Relaxed structures: Ba2BiTaO6

A uniaxial stress strained Ba2BiTaO6 along [010]. Positive strain is tensile. Indices refer to the conventional cell of the ordered crystal (Pmm2). The atoms and the rest of the lattice relaxed, so that the only stress is the imposed one.

Ba2BiTaO6 (Pmm2), -1% uniaxial strain along [010], relaxed in PBEsol (VASP):
{"group": "Pmm2", "cell": {"a": 4.042, "b": 7.881, "c": 5.445}, "sites": [["Ba", "2g", 0, 0.2538, 0.8659], ["Bi", "1d", 0.5, 0.5, 0.4028], ["O", "1a", 0, 0, 0.4057], ["O", "1b", 0, 0.5, 0.5682], ["O", "1c", 0.5, 0, 0.0391], ["O", "1d", 0.5, 0.5, 0.997], ["O", "2h", 0.5, 0.2126, 0.5463], ["Ta", "1c", 0.5, 0, 0.3823]]}

Ba2BiTaO6 (Pmm2), -2% uniaxial strain along [010], relaxed in PBEsol (VASP):
{"group": "Pmm2", "cell": {"a": 4.035, "b": 7.801, "c": 5.5}, "sites": [["Ba", "2g", 0, 0.2531, 0.8676], ["Bi", "1d", 0.5, 0.5, 0.4032], ["O", "1a", 0, 0, 0.3965], ["O", "1b", 0, 0.5, 0.5696], ["O", "1c", 0.5, 0, 0.0386], ["O", "1d", 0.5, 0.5, 0.0001], ["O", "2h", 0.5, 0.2117, 0.5485], ["Ta", "1c", 0.5, 0, 0.3795]]}

Ba2BiTaO6 (Pmm2), -3% uniaxial strain along [010], relaxed in PBEsol (VASP):
{"group": "Pmm2", "cell": {"a": 4.027, "b": 7.722, "c": 5.554}, "sites": [["Ba", "2g", 0, 0.2525, 0.8689], ["Bi", "1d", 0.5, 0.5, 0.4033], ["O", "1a", 0, 0, 0.3887], ["O", "1b", 0, 0.5, 0.5705], ["O", "1c", 0.5, 0, 0.0385], ["O", "1d", 0.5, 0.5, 0.0026], ["O", "2h", 0.5, 0.2109, 0.5504], ["Ta", "1c", 0.5, 0, 0.3772]]}

Ba2BiTaO6 (Pmm2), -3% uniaxial strain along [010], other dimensions held, relaxed in PBEsol (VASP):
{"group": "Pmm2", "cell": {"a": 4.05, "b": 7.722, "c": 5.386}, "sites": [["Ba", "2g", 0, 0.2526, 0.8728], ["Bi", "1d", 0.5, 0.5, 0.404], ["O", "1a", 0, 0, 0.3949], ["O", "1b", 0, 0.5, 0.5653], ["O", "1c", 0.5, 0, 0.0327], ["O", "1d", 0.5, 0.5, 0.9923], ["O", "2h", 0.5, 0.2126, 0.5523], ["Ta", "1c", 0.5, 0, 0.3802]]}
